Crystal record: IrNi2Sn (P4/mmm)

IrNi2Sn was built from RhNi2Sn (P4/mmm) by replacing Rh by Ir.

Method
Structure relaxed by PBEsol in the program VASP. Also run on that structure: the hybrid HSE06 (VASP) and r2SCAN (GPAW). Relaxed separately: the machine-learned potential PET-OMat-S.

Computing times, on virtual CPUs of a shared AMD EPYC server
Method | k-points | One run
PBEsol (VASP) | 10×10×10 | not given
r2SCAN (GPAW) | 10×10×10 | 2.7 min on 8 CPUs
TASK (VASP) | 10×10×10 | not given
HSE06 (VASP) | 8×8×8 | not given
RPA@r2SCAN (VASP) | n/a | not given
PET-OMat-S | n/a | under 1 s on 1 CPU
One run is the wall time to compute the 4-atom cell from scratch, at fixed geometry with those k-points, plus any analysis of its bands, orbitals and charges, which differs between methods. HSE06 (VASP) takes its exact exchange from every second k-point along each axis. The RPA's time for a cell covers about twenty starts of its program, on the primitive cell and several k-meshes, which count as one run.

The properties listed below are for a state with no moment on Ni. The Fermi velocity is from interpolated bands, which at times puts it 10 to 20% too low. HSE06 tends to make a metal's bands too wide and its moments too large, so a GGA is often nearer to measurement. The density of states is a broadened average over interpolated bands, and can be 20% or more from the value at the Fermi level itself.

Structure
data_IrNi2Sn
_symmetry_space_group_name_H-M 'P4/mmm'
_symmetry_Int_Tables_number 123
_cell_length_a 3.805
_cell_length_b 3.805
_cell_length_c 3.731
_cell_angle_alpha 90
_cell_angle_beta 90
_cell_angle_gamma 90
loop_
_atom_site_label
_atom_site_fract_x
_atom_site_fract_y
_atom_site_fract_z
Ni1 0 0.5 0.5
Ir1 0 0 0
Sn1 0.5 0.5 0

Stability
At 0 K, PET-OMat-S finds no imaginary vibration in a supercell of 32 atoms. The RPA's numerical error is about 5 meV per atom in a crystal with a clear gap and 15 in one without, or at times three times that, so it doesn't resolve smaller differences. Its formation energies count from magnetic elements whose own energies can be 0.1 to 0.2 eV per atom off. In RPA@r2SCAN (VASP), at the PBEsol geometry and so with some strain energy, this crystal's formation energy from the elements is −0.176 eV/atom.

Properties
Formation energy (eV/atom): PBEsol gives −0.138, PET-OMat-S gives −0.111
Volume per atom (Å³): PBEsol gives 13.51, PET-OMat-S gives 13.99
Bulk modulus (GPa): PET-OMat-S gives 189
Density of states at E_F (states/eV per atom): PBEsol gives 1.09, HSE06 gives 0.42, r2SCAN gives 0.95
Mean Fermi velocity (10⁵ m/s): PBEsol gives 2.0, HSE06 gives 5.2, r2SCAN gives 2.3

It has no band gap in PBEsol, and the states at the Fermi level are mainly Ni d and Ir d. It has none in HSE06 either.